Crystal record: Cu4In4Se5S3 (Imm2)

This crystal was derived from CuInS2 (P-4m2) by replacing 62.5% of the S by Se in an ordered pattern.

We optimised the atoms and lattice with plane-wave r2SCAN in VASP, keeping the symmetry. We then ran the hybrid HSE06 (VASP) on the result. For comparison we relaxed it with PBEsol (VASP) and the machine-learned potential PET-MAD-S 1.6.

Computing times, on virtual CPUs of a shared Intel Xeon server
Method | k-points | One run
r2SCAN (VASP) | 4×4×4 | not given
PBEsol (VASP) | 4×4×4 | not given
r2SCAN+D3(BJ) (GPAW) | 4×4×4 | 21 min on 8 CPUs
B3LYP (VASP) | 2×2×2 | not given
HSE06 (VASP) | 2×2×2 | not given
PET-MAD-S 1.6 | n/a | under 1 s on 1 CPU
One run is the wall time to compute the 16-atom cell from scratch, at fixed geometry with those k-points, plus any analysis of its bands, orbitals and charges, which differs between methods.

The formation energy's elemental references include the S8 molecule. Optical values are for the mean permittivity over polarisations, from direct transitions, broadened by 0.1 eV or more, and lack excitons, local fields and phonons. They have a k-mesh of their own (6×6×6), which can leave them a few per cent off. For HSE06 they come from the transitions of r2SCAN, all moved by the difference between the direct gaps, which can jump by a few tenths of an eV where that gap changes its k-point or its bands. The onset of absorption is not the band gap. In tests on known crystals, it was typically 23% too low in PBEsol and 8% too low in r2SCAN, but 9% too high with the hybrid HSE06. In tests on transparent crystals, the index at 589 nm was typically 11% too high in PBEsol and 6% too high in r2SCAN, and 3 or 4% off with the hybrid HSE06.

Property | r2SCAN | HSE06 | PBEsol | PET-MAD-S 1.6
Band gap (eV) | 0.18 | 0.89 | 0.00 | n/a
Formation energy (eV/atom) | −0.586 | n/a | −0.440 | −0.588
Volume per atom (Å³) | 23.27 | n/a | 22.83 | 23.25
Onset of strong absorption (10 per μm), in eV | 1.66 | 2.14 | n/a | n/a
Reflectance at 589 nm (%) | 26.9 | 26.4 | 28.6 | n/a
Refractive index at 589 nm | 2.90 | 3.04 | 2.96 | n/a

The r2SCAN gap is so narrow that the bands may be crossed or inverted. The hybrid B3LYP in the program VASP disagrees on the band gap, giving 1.21 eV.

At 0 K, PET-MAD-S 1.6 finds no imaginary vibration at the zone centre. Its r2SCAN energy of mixing from CuInS2 and CuInSe2 in the P-4m2 structure is +6 meV/atom.

The crystal is orthorhombic, Imm2 (No. 44), with a = 8.081 Å, b = 8.112 Å, c = 11.357 Å. Its sites are Se 8e (0.252, 0.250, 0.1120), 2a (0, 0, 0.8965); S 2b (0, 1/2, 0.3884), 2a (0, 0, 0.3892), 2b (1/2, 0, 0.3887); Cu 4d (0, 0.265, 0.9975), 4d (0, 0.250, 0.4863); In 4c (0.252, 0, 0.7547), 4c (0.250, 0, 0.2561).